Relaxed structures: Bi2MnNiO6

In Bi2MnNiO6, one Bi atom in 8 was replaced by Sn or Sb. All runs used one cell of 40 atoms, in which the atoms and the lattice relaxed.

Bi2MnNiO6 (P21/c), spin-polarized, relaxed in HSE06:
{"group": "P2_1/c", "cell": {"a": 5.324, "b": 5.643, "c": 9.327, "beta": 124.72}, "sites": [["Bi", "4e", 0.2311, 0.0599, 0.7387], ["Mn", "2d", 0.5, 0, 0.5], ["Ni", "2a", 0, 0, 0], ["O", "4e", 0.1722, 0.1856, 0.4694], ["O", "4e", 0.2555, 0.725, 0.4505], ["O", "4e", 0.3444, 0.0321, 0.26]]}

Bi2MnNiO6 (P21/c), spin-polarized, relaxed in r2SCAN+rVV10:
{"group": "P2_1/c", "cell": {"a": 5.351, "b": 5.547, "c": 9.319, "beta": 124.77}, "sites": [["Bi", "4e", 0.24, 0.0523, 0.7474], ["Mn", "2d", 0.5, 0, 0.5], ["Ni", "2a", 0, 0, 0], ["O", "4e", 0.1711, 0.1934, 0.4627], ["O", "4e", 0.2645, 0.7155, 0.4572], ["O", "4e", 0.3417, 0.0235, 0.2577]]}

Bi2MnNiO6 (P21/c), spin-polarized, relaxed in PBE0-1/3:
{"group": "P2_1/c", "cell": {"a": 5.302, "b": 5.668, "c": 9.309, "beta": 124.51}, "sites": [["Bi", "4e", 0.2378, 0.5661, 0.2309], ["Mn", "2d", 0.5, 0, 0.5], ["Ni", "2a", 0, 0, 0], ["O", "4e", 0.1839, 0.5361, 0.7609], ["O", "4e", 0.2251, 0.185, 0.5234], ["O", "4e", 0.3473, 0.7343, 0.5513]]}

Sn substituting for Bi in Bi2MnNiO6 (P21/c), 1 in 8, spin-polarized, relaxed in HSE06:
40
Lattice="5.3346 5.5893 -0.05 -5.3008 5.5568 0.0444 -5.3503 -0.0199 7.824" pbc="T T T"
Ni 0.019 0.042 0.004
Mn 2.61 2.778 -0.024
Ni 0.008 5.563 0.006
Mn -2.616 2.779 0.085
O 3.687 4.39 0.336
O -1.116 7.25 0.336
O -0.997 1.801 0.508
O -1.489 4.235 0.566
Bi 0.028 8.687 1.804
O -3.128 2.594 1.908
Bi 2.724 5.831 1.852
Sn -0.205 3.154 1.956
O 0.543 5.214 2.022
O -4.92 5.348 2.076
Bi -2.635 5.96 2.068
O -3.528 8.214 2.051
O -0.839 1.763 3.443
O -1.4 4.363 3.35
O -1.098 7.042 3.419
O -1.604 10.16 3.722
Ni -2.641 2.792 3.844
Mn -5.281 5.563 3.909
Mn 0.004 5.553 3.875
Ni -2.718 8.339 3.934
O -3.667 6.507 4.141
O -3.826 1.081 4.241
O -4.323 3.99 4.266
O -4.243 9.623 4.436
O -2.106 2.999 5.731
Bi -8.012 5.241 5.749
O -0.516 5.71 5.705
O -5.726 5.8 5.751
Bi -5.233 2.471 5.887
Bi -2.768 5.23 5.915
Bi -5.324 8.084 5.873
O -2.211 8.493 6.018
O -4.22 3.911 7.349
O -9.099 6.8 7.37
O -3.568 6.698 7.597
O -4.229 9.366 7.649

Sn substituting for Bi in Bi2MnNiO6 (P21/c), 1 in 8, spin-polarized, relaxed in PBEsol:
40
Lattice="5.3153 5.548 -0.0024 -5.3133 5.5461 -0.0058 -5.277 -0.0066 7.6089" pbc="T T T"
Ni 0.008 0.022 0.01
Mn -2.636 2.789 0.038
Ni -0.009 5.555 0.001
O 3.644 4.359 0.328
O -0.997 1.793 0.442
O -1.178 7.223 0.365
O -1.522 4.276 0.489
O -3.393 8.215 1.835
O -3.128 2.628 1.866
Sn -0.149 3.144 1.881
O 0.511 5.206 1.937
O -4.875 5.395 1.941
Bi 2.732 5.829 1.895
Bi -2.597 5.889 1.922
Bi -0.025 8.656 1.883
O -1.423 4.33 3.342
O -0.862 1.746 3.366
O -1.028 7.064 3.41
O -1.563 10.069 3.532
Ni -2.622 2.779 3.79
Mn 0.03 5.504 3.797
Mn -5.263 5.577 3.776
Ni -2.665 8.314 3.783
O -3.736 1.067 4.082
O -4.298 3.962 4.101
O -3.692 6.593 4.083
O -4.226 9.52 4.199
Bi -7.994 5.235 5.628
O -0.448 5.65 5.644
O -5.732 5.743 5.624
Bi -5.225 2.456 5.685
Bi -5.238 8.044 5.717
O -2.166 2.874 5.754
Bi -2.718 5.235 5.756
O -2.144 8.447 5.79
O -4.185 3.873 7.217
O -8.983 6.731 7.239
O -3.595 6.722 7.309
O -4.149 9.394 7.357
Mn -2.688 2.756 7.6

Sn substituting for Bi in Bi2MnNiO6 (P21/c), 1 in 8, spin-polarized, relaxed in r2SCAN:
40
Lattice="5.3447 5.5676 -0.0438 -5.3253 5.5491 0.0365 -5.3575 -0.014 7.8034" pbc="T T T"
Ni 0.014 0.034 0.009
Mn 2.624 2.768 -0.016
Ni 0.006 5.554 0.002
Mn -2.635 2.779 0.069
O 3.706 4.38 0.329
O -1.128 7.218 0.345
O -0.995 1.793 0.491
O -1.502 4.252 0.539
O -3.137 2.605 1.907
Sn -0.198 3.148 1.943
Bi 2.73 5.801 1.875
Bi 0.01 8.648 1.851
O 0.522 5.216 1.999
O -4.929 5.356 2.045
Bi -2.649 5.932 2.027
O -3.526 8.212 2.04
O -0.866 1.748 3.43
O -1.422 4.341 3.353
O -1.103 7.052 3.438
O -1.609 10.102 3.673
Ni -2.649 2.785 3.836
Mn 0.002 5.539 3.87
Mn -5.306 5.557 3.892
Ni -2.732 8.324 3.922
O -3.814 1.092 4.217
O -4.331 3.961 4.228
O -3.698 6.526 4.154
O -4.262 9.586 4.399
O -2.134 2.958 5.727
O -0.5 5.687 5.725
Bi -8.049 5.257 5.767
O -5.756 5.76 5.752
Bi -5.261 2.488 5.866
Bi -2.764 5.237 5.898
Bi -5.336 8.075 5.858
O -2.211 8.462 5.971
O -4.236 3.908 7.359
O -9.109 6.758 7.388
O -3.605 6.69 7.55
O -4.23 9.374 7.593

Sn substituting for Bi in Bi2MnNiO6 (P21/c), 1 in 8, spin-polarized, relaxed in r2SCAN+rVV10:
40
Lattice="5.3293 5.5412 -0.0408 -5.3136 5.5263 0.0322 -5.3388 -0.0132 7.7646" pbc="T T T"
Ni 0.011 0.03 0.01
Mn 2.621 2.758 -0.012
Ni 0.006 5.534 0
Mn -2.632 2.77 0.062
O 3.695 4.364 0.322
O -1.125 7.186 0.347
O -0.991 1.787 0.483
O -1.506 4.245 0.524
O -3.13 2.605 1.894
Sn -0.192 3.135 1.93
Bi 2.725 5.773 1.878
Bi -0.002 8.602 1.871
O 0.514 5.201 1.986
O -4.912 5.342 2.026
Bi -2.648 5.897 1.997
O -3.509 8.182 2.026
O -1.422 4.321 3.341
O -0.869 1.735 3.411
O -1.091 7.033 3.435
O -1.596 10.041 3.632
Ni -2.641 2.771 3.819
Mn -5.295 5.536 3.871
Mn 0.003 5.513 3.852
Ni -2.722 8.288 3.901
O -3.696 6.508 4.143
O -3.794 1.085 4.19
O -4.32 3.937 4.196
O -4.254 9.537 4.364
O -2.135 2.928 5.705
O -5.745 5.72 5.727
O -0.491 5.655 5.705
Bi -5.253 2.486 5.834
Bi -8.036 5.245 5.759
Bi -5.315 8.042 5.829
Bi -2.75 5.218 5.867
O -2.199 8.416 5.932
O -4.228 3.888 7.336
O -9.069 6.711 7.372
O -3.602 6.666 7.502
O -4.205 9.349 7.532

Sn substituting for Bi in Bi2MnNiO6 (P21/c), 1 in 8, spin-polarized, relaxed in PBE0-1/3:
40
Lattice="5.3219 5.5763 -0.0512 -5.2819 5.5379 0.0484 -5.3384 -0.0208 7.8122" pbc="T T T"
Ni 0.02 0.046 0
Ni 0.006 5.546 0.007
Mn -2.602 2.768 0.093
O 3.676 4.381 0.329
O -1.107 7.236 0.32
O -1 1.789 0.52
O -1.472 4.207 0.568
Bi 2.709 5.816 1.828
Bi 0.041 8.665 1.782
O -3.112 2.585 1.91
Sn -0.207 3.143 1.958
O 0.542 5.199 2.021
O -3.519 8.19 2.043
O -4.918 5.324 2.083
Bi -2.629 5.941 2.085
O -1.389 4.349 3.345
O -0.824 1.765 3.448
O -1.106 7.007 3.409
Ni -2.634 2.782 3.838
O -6.913 4.555 3.802
Mn -5.263 5.544 3.908
Mn 0.005 5.537 3.868
Ni -2.704 8.312 3.929
O -3.65 6.48 4.114
O -3.827 1.082 4.243
O -4.297 3.988 4.27
O -4.218 9.603 4.429
O -2.101 3.002 5.722
Bi -7.984 5.21 5.727
O -0.512 5.687 5.688
O -5.692 5.796 5.742
Bi -5.207 2.46 5.878
Bi -2.762 5.216 5.905
Bi -5.317 8.06 5.865
O -2.224 8.46 6.022
O -3.809 1.262 7.295
O -4.203 3.906 7.324
O -3.553 6.671 7.617
O -4.215 9.336 7.661
Mn -2.738 2.753 7.785

Sb substituting for Bi in Bi2MnNiO6 (P21/c), 1 in 8, spin-polarized, relaxed in HSE06:
40
Lattice="5.3315 5.6462 -0.0133 -5.3445 5.6587 0 -5.3122 -0.0028 7.7422" pbc="T T T"
Mn 2.647 8.444 -0.01
Mn -2.661 8.47 0.015
O -1.035 7.45 0.141
O -1.131 1.753 0.282
O 3.752 4.357 0.348
O -1.52 4.307 0.443
Sb -0.075 3.291 1.538
O -3.123 2.614 1.845
Bi -0.078 8.837 1.758
Bi -2.802 6.051 1.909
O -2.921 8.271 1.871
O 0.374 5.433 2.017
O -4.952 5.47 2.009
Bi 2.757 6.027 2.057
O -1.13 1.45 3.532
O -0.961 7.296 3.69
O -1.582 10.225 3.687
Ni -2.636 2.822 3.848
O -1.582 4.61 3.758
Mn 0.007 5.608 3.87
Mn -5.352 5.666 3.886
Ni -2.704 8.477 3.855
O -3.739 1.052 4.078
O -3.765 6.709 4.058
O -4.265 4.098 4.234
O -4.224 9.813 4.311
Bi -5.391 2.471 5.616
Bi -8.062 5.325 5.637
Bi -2.678 5.265 5.594
O -5.709 5.838 5.732
O -0.376 5.848 5.737
O -2.296 2.977 5.894
Bi -5.304 8.124 5.911
O -2.22 8.673 5.874
O -3.738 6.981 7.307
O -4.215 9.549 7.528
O -8.947 6.83 7.593
Ni -5.329 0.031 7.727
O -4.248 3.837 7.668
Ni -5.287 5.691 7.728

Sb substituting for Bi in Bi2MnNiO6 (P21/c), 1 in 8, spin-polarized, relaxed in PBEsol:
40
Lattice="5.3165 5.5676 -0.0175 -5.3164 5.5676 0.0026 -5.2959 -0.0101 7.6516" pbc="T T T"
Mn -2.644 8.334 0.004
O -1.084 7.278 0.25
O -1.086 1.709 0.295
O 3.688 4.361 0.316
O -1.548 4.314 0.406
Sb 0.001 3.177 1.638
O -3.102 2.653 1.855
Bi -2.644 5.888 1.945
Bi 2.761 5.898 1.94
O -3.105 8.211 1.851
Bi -0.04 8.674 1.881
O -4.885 5.423 1.962
O 0.445 5.355 1.96
O -1.078 1.51 3.538
O -1.011 7.158 3.497
O -1.554 10.028 3.523
O -1.603 4.53 3.631
Ni -2.625 2.778 3.807
Mn 0.007 5.536 3.816
Mn -5.325 5.572 3.83
Ni -2.671 8.356 3.809
O -3.756 1.075 4.092
O -4.267 3.969 4.126
O -3.744 6.647 4.093
O -4.239 9.593 4.229
Bi -2.672 5.247 5.649
Bi -5.264 2.463 5.678
Bi -8.023 5.261 5.69
O -5.703 5.666 5.695
O -0.432 5.725 5.679
Bi -5.256 8.024 5.739
O -2.245 2.91 5.791
O -2.183 8.484 5.773
O -3.691 6.8 7.288
O -4.172 9.449 7.335
O -8.966 6.728 7.355
O -4.28 3.781 7.495
Ni -5.295 -0.003 7.649
Ni -5.284 5.588 7.643
Mn -2.639 8.339 7.635

Sb substituting for Bi in Bi2MnNiO6 (P21/c), 1 in 8, spin-polarized, relaxed in r2SCAN:
40
Lattice="5.3536 5.5982 -0.0224 -5.3672 5.6112 0.0039 -5.3441 -0.0061 7.7299" pbc="T T T"
Mn -2.666 8.398 0.013
O -1.05 7.378 0.161
O -1.152 1.699 0.337
O 3.724 4.379 0.313
O -1.516 4.282 0.441
Sb -0.063 3.242 1.564
O -3.166 2.638 1.853
O -2.989 8.217 1.868
Bi -0.075 8.713 1.896
O -4.959 5.437 1.986
O 0.395 5.402 1.999
Bi 2.792 5.928 1.983
Bi -2.791 5.964 1.954
O -1.142 1.455 3.544
O -0.977 7.252 3.624
O -1.564 10.09 3.57
O -1.608 4.569 3.717
Ni -2.653 2.791 3.838
Mn -5.39 5.612 3.874
Mn 0.007 5.564 3.856
Ni -2.717 8.418 3.853
O -3.799 1.085 4.148
O -3.777 6.662 4.064
O -4.316 4.002 4.158
O -4.251 9.714 4.302
Bi -5.362 2.491 5.637
Bi -2.667 5.258 5.644
Bi -8.128 5.311 5.731
O -5.739 5.731 5.731
O -0.43 5.785 5.733
O -2.209 8.564 5.843
O -2.307 2.95 5.864
Bi -5.331 8.076 5.871
O -3.767 6.896 7.301
O -4.188 9.53 7.391
O -9 6.75 7.519
O -4.298 3.798 7.635
Ni -5.352 0.009 7.722
Ni -5.327 5.64 7.713
Mn -2.688 8.379 7.705

Sb substituting for Bi in Bi2MnNiO6 (P21/c), 1 in 8, spin-polarized, relaxed in r2SCAN+rVV10:
40
Lattice="5.3334 5.5688 -0.0232 -5.3447 5.5797 0.0037 -5.3233 -0.0079 7.6985" pbc="T T T"
Mn -2.656 8.349 0.009
O -1.057 7.327 0.172
O -1.13 1.696 0.328
O 3.695 4.371 0.295
O -1.516 4.271 0.437
Sb -0.051 3.205 1.577
O -3.144 2.635 1.849
O -3.014 8.189 1.857
Bi -0.059 8.659 1.903
O -4.934 5.417 1.976
O 0.41 5.376 1.987
Bi -2.75 5.917 1.96
Bi 2.775 5.883 1.96
O -1.56 10.033 3.544
O -1.124 1.462 3.556
O -0.987 7.201 3.582
O -1.606 4.543 3.687
Ni -2.641 2.778 3.822
Mn 0.004 5.536 3.84
Ni -2.705 8.372 3.836
Mn -5.365 5.578 3.856
O -3.788 1.083 4.135
O -4.306 3.965 4.12
O -3.76 6.63 4.062
O -4.243 9.649 4.285
Bi -5.323 2.488 5.641
Bi -2.661 5.247 5.652
Bi -8.087 5.29 5.717
O -5.707 5.673 5.713
O -0.438 5.751 5.709
O -2.292 2.926 5.834
Bi -5.312 8.036 5.821
O -2.199 8.505 5.816
O -3.737 6.841 7.289
O -4.171 9.48 7.354
O -8.978 6.719 7.459
O -4.29 3.776 7.59
Ni -5.327 0.004 7.692
Ni -5.308 5.604 7.685
Mn -2.673 8.339 7.672

Sb substituting for Bi in Bi2MnNiO6 (P21/c), 1 in 8, spin-polarized, relaxed in PBE0-1/3:
40
Lattice="5.3196 5.6387 -0.0132 -5.3327 5.6515 0.0011 -5.3012 -0.0019 7.7484" pbc="T T T"
Mn 2.637 8.433 -0.01
Mn -2.654 8.46 0.017
O -1.035 7.439 0.111
O -1.116 1.774 0.227
O 3.779 4.315 0.339
O -1.504 4.291 0.434
Sb -0.09 3.295 1.514
Bi -0.097 8.837 1.715
O -3.08 2.591 1.839
Bi -2.83 6.053 1.893
O -2.84 8.251 1.872
O 0.341 5.425 2.026
O -4.969 5.456 2.02
Bi 2.723 6.036 2.094
O -1.145 1.43 3.542
O -0.971 7.269 3.741
O -1.57 10.21 3.736
O -1.558 4.591 3.801
Ni -2.633 2.818 3.853
Mn 0.005 5.604 3.875
Mn -5.339 5.659 3.891
Ni -2.702 8.458 3.855
O -3.725 1.043 4.033
O -3.766 6.702 4.036
O -4.226 4.128 4.251
O -4.193 9.822 4.301
Bi -5.429 2.451 5.633
Bi -2.691 5.238 5.558
Bi -8.053 5.304 5.603
O -5.671 5.852 5.731
O -0.313 5.855 5.74
O -2.323 2.969 5.908
Bi -5.309 8.096 5.934
O -2.245 8.673 5.884
O -3.747 6.997 7.319
O -4.203 9.534 7.579
Ni -5.322 0.038 7.733
O -4.215 3.847 7.706
Ni -5.273 5.686 7.735
O -8.936 6.835 7.657
